Relaxed structures: BaSr2Nb3O9

Biaxial strain was applied to BaSr2Nb3O9 in the (110) plane. Positive strain is tensile. The atoms and the rest of the lattice relaxed, so that the only stress is the imposed one.

BaSr2Nb3O9 (P4/mmm), relaxed in r2SCAN (VASP):
{"group": "P4/mmm", "cell": {"a": 4.052, "c": 12.214}, "sites": [["Ba", "1a", 0, 0, 0], ["Nb", "1d", 0.5, 0.5, 0.5], ["Nb", "2h", 0.5, 0.5, 0.1696], ["O", "1c", 0.5, 0.5, 0], ["O", "2e", 0, 0.5, 0.5], ["O", "2h", 0.5, 0.5, 0.3351], ["O", "4i", 0, 0.5, 0.1721], ["Sr", "2g", 0, 0, 0.3341]]}

BaSr2Nb3O9 (P4/mmm), relaxed in PBE (SIESTA):
{"group": "P4/mmm", "cell": {"a": 4.084, "c": 12.304}, "sites": [["Ba", "1a", 0, 0, 0], ["Nb", "1d", 0.5, 0.5, 0.5], ["Nb", "2h", 0.5, 0.5, 0.1696], ["O", "1c", 0.5, 0.5, 0], ["O", "2e", 0, 0.5, 0.5], ["O", "2h", 0.5, 0.5, 0.335], ["O", "4i", 0, 0.5, 0.1719], ["Sr", "2g", 0, 0, 0.3343]]}

BaSr2Nb3O9 (P4/mmm), +0.8% biaxial strain in the (110) plane, relaxed in r2SCAN (VASP):
{"group": "Cmmm", "cell": {"a": 5.692, "b": 5.777, "c": 12.311}, "sites": [["Ba", "2a", 0, 0, 0], ["Nb", "2c", 0, 0.5, 0.5], ["Nb", "4l", 0, 0.5, 0.1698], ["O", "2b", 0, 0.5, 0], ["O", "4f", 0.25, 0.25, 0.5], ["O", "4l", 0, 0.5, 0.3352], ["O", "8m", 0.25, 0.25, 0.1721], ["Sr", "4k", 0, 0, 0.3341]]}

BaSr2Nb3O9 (P4/mmm), +0.8% biaxial strain in the (110) plane, relaxed in PBEsol (Quantum ESPRESSO):
{"group": "Cmmm", "cell": {"a": 5.664, "b": 5.749, "c": 12.249}, "sites": [["Ba", "2a", 0, 0, 0], ["Nb", "2c", 0, 0.5, 0.5], ["Nb", "4l", 0, 0.5, 0.1696], ["O", "2b", 0, 0.5, 0], ["O", "4f", 0.25, 0.25, 0.5], ["O", "4l", 0, 0.5, 0.335], ["O", "8m", 0.25, 0.25, 0.1721], ["Sr", "4k", 0, 0, 0.334]]}

BaSr2Nb3O9 (P4/mmm), +0.8% biaxial strain in the (110) plane, relaxed in PBE (SIESTA):
{"group": "Cmmm", "cell": {"a": 5.739, "b": 5.822, "c": 12.403}, "sites": [["Ba", "2a", 0, 0, 0], ["Nb", "2c", 0, 0.5, 0.5], ["Nb", "4l", 0, 0.5, 0.1698], ["O", "2b", 0, 0.5, 0], ["O", "4f", 0.25, 0.25, 0.5], ["O", "4l", 0, 0.5, 0.3351], ["O", "8m", 0.25, 0.25, 0.1719], ["Sr", "4k", 0, 0, 0.3343]]}

BaSr2Nb3O9 (P4/mmm), +1.6% biaxial strain in the (110) plane, relaxed in r2SCAN (VASP):
{"group": "Cmmm", "cell": {"a": 5.655, "b": 5.822, "c": 12.409}, "sites": [["Ba", "2a", 0, 0, 0], ["Nb", "2c", 0, 0.5, 0.5], ["Nb", "4l", 0, 0.5, 0.17], ["O", "2b", 0, 0.5, 0], ["O", "4f", 0.25, 0.25, 0.5], ["O", "4l", 0, 0.5, 0.3353], ["O", "8m", 0.25, 0.25, 0.1721], ["Sr", "4k", 0, 0, 0.3341]]}

BaSr2Nb3O9 (P4/mmm), +1.6% biaxial strain in the (110) plane, relaxed in PBEsol (Quantum ESPRESSO):
{"group": "Cmmm", "cell": {"a": 5.626, "b": 5.794, "c": 12.347}, "sites": [["Ba", "2a", 0, 0, 0], ["Nb", "2c", 0, 0.5, 0.5], ["Nb", "4l", 0, 0.5, 0.1698], ["O", "2b", 0, 0.5, 0], ["O", "4f", 0.25, 0.25, 0.5], ["O", "4l", 0, 0.5, 0.3351], ["O", "8m", 0.25, 0.25, 0.1721], ["Sr", "4k", 0, 0, 0.334]]}

BaSr2Nb3O9 (P4/mmm), +1.6% biaxial strain in the (110) plane, relaxed in PBE (SIESTA):
{"group": "Cmmm", "cell": {"a": 5.702, "b": 5.868, "c": 12.501}, "sites": [["Ba", "2a", 0, 0, 0], ["Nb", "2c", 0, 0.5, 0.5], ["Nb", "4l", 0, 0.5, 0.17], ["O", "2b", 0, 0.5, 0], ["O", "4f", 0.25, 0.25, 0.5], ["O", "4l", 0, 0.5, 0.3352], ["O", "8m", 0.25, 0.25, 0.172], ["Sr", "4k", 0, 0, 0.3342]]}

BaSr2Nb3O9 (P4/mmm), +2.4% biaxial strain in the (110) plane, relaxed in r2SCAN (VASP):
{"group": "Cmmm", "cell": {"a": 5.62, "b": 5.868, "c": 12.507}, "sites": [["Ba", "2a", 0, 0, 0], ["Nb", "2c", 0, 0.5, 0.5], ["Nb", "4l", 0, 0.5, 0.1702], ["O", "2b", 0, 0.5, 0], ["O", "4f", 0.25, 0.25, 0.5], ["O", "4l", 0, 0.5, 0.3354], ["O", "8m", 0.25, 0.25, 0.1722], ["Sr", "4k", 0, 0, 0.3341]]}

BaSr2Nb3O9 (P4/mmm), +2.4% biaxial strain in the (110) plane, relaxed in PBEsol (Quantum ESPRESSO):
{"group": "Cmmm", "cell": {"a": 5.59, "b": 5.84, "c": 12.444}, "sites": [["Ba", "2a", 0, 0, 0], ["Nb", "2c", 0, 0.5, 0.5], ["Nb", "4l", 0, 0.5, 0.17], ["O", "2b", 0, 0.5, 0], ["O", "4f", 0.25, 0.25, 0.5], ["O", "4l", 0, 0.5, 0.3352], ["O", "8m", 0.25, 0.25, 0.1721], ["Sr", "4k", 0, 0, 0.334]]}

BaSr2Nb3O9 (P4/mmm), +2.4% biaxial strain in the (110) plane, relaxed in PBE (SIESTA):
{"group": "Cmmm", "cell": {"a": 5.667, "b": 5.915, "c": 12.6}, "sites": [["Ba", "2a", 0, 0, 0], ["Nb", "2c", 0, 0.5, 0.5], ["Nb", "4l", 0, 0.5, 0.1702], ["O", "2b", 0, 0.5, 0], ["O", "4f", 0.25, 0.25, 0.5], ["O", "4l", 0, 0.5, 0.3353], ["O", "8m", 0.25, 0.25, 0.172], ["Sr", "4k", 0, 0, 0.3342]]}

BaSr2Nb3O9 (P4/mmm), +2.4% biaxial strain in the (110) plane, other dimensions held, relaxed in r2SCAN (VASP):
{"group": "Cmmm", "cell": {"a": 5.731, "b": 5.868, "c": 12.507}, "sites": [["Ba", "2a", 0, 0, 0], ["Nb", "2c", 0, 0.5, 0.5], ["Nb", "4l", 0, 0.5, 0.1702], ["O", "2b", 0, 0.5, 0], ["O", "4f", 0.25, 0.25, 0.5], ["O", "4l", 0, 0.5, 0.3354], ["O", "8m", 0.25, 0.25, 0.1722], ["Sr", "4k", 0, 0, 0.334]]}

BaSr2Nb3O9 (P4/mmm), +2.4% biaxial strain in the (110) plane, other dimensions held, relaxed in PBEsol (Quantum ESPRESSO):
{"group": "Cmmm", "cell": {"a": 5.703, "b": 5.84, "c": 12.444}, "sites": [["Ba", "2a", 0, 0, 0], ["Nb", "2c", 0, 0.5, 0.5], ["Nb", "4l", 0, 0.5, 0.17], ["O", "2b", 0, 0.5, 0], ["O", "4f", 0.25, 0.25, 0.5], ["O", "4l", 0, 0.5, 0.3352], ["O", "8m", 0.25, 0.25, 0.1721], ["Sr", "4k", 0, 0, 0.3339]]}

BaSr2Nb3O9 (P4/mmm), +2.4% biaxial strain in the (110) plane, other dimensions held, relaxed in PBE (SIESTA):
{"group": "Cmmm", "cell": {"a": 5.776, "b": 5.915, "c": 12.6}, "sites": [["Ba", "2a", 0, 0, 0], ["Nb", "2c", 0, 0.5, 0.5], ["Nb", "4l", 0, 0.5, 0.1701], ["O", "2b", 0, 0.5, 0], ["O", "4f", 0.25, 0.25, 0.5], ["O", "4l", 0, 0.5, 0.3352], ["O", "8m", 0.25, 0.25, 0.172], ["Sr", "4k", 0, 0, 0.3342]]}
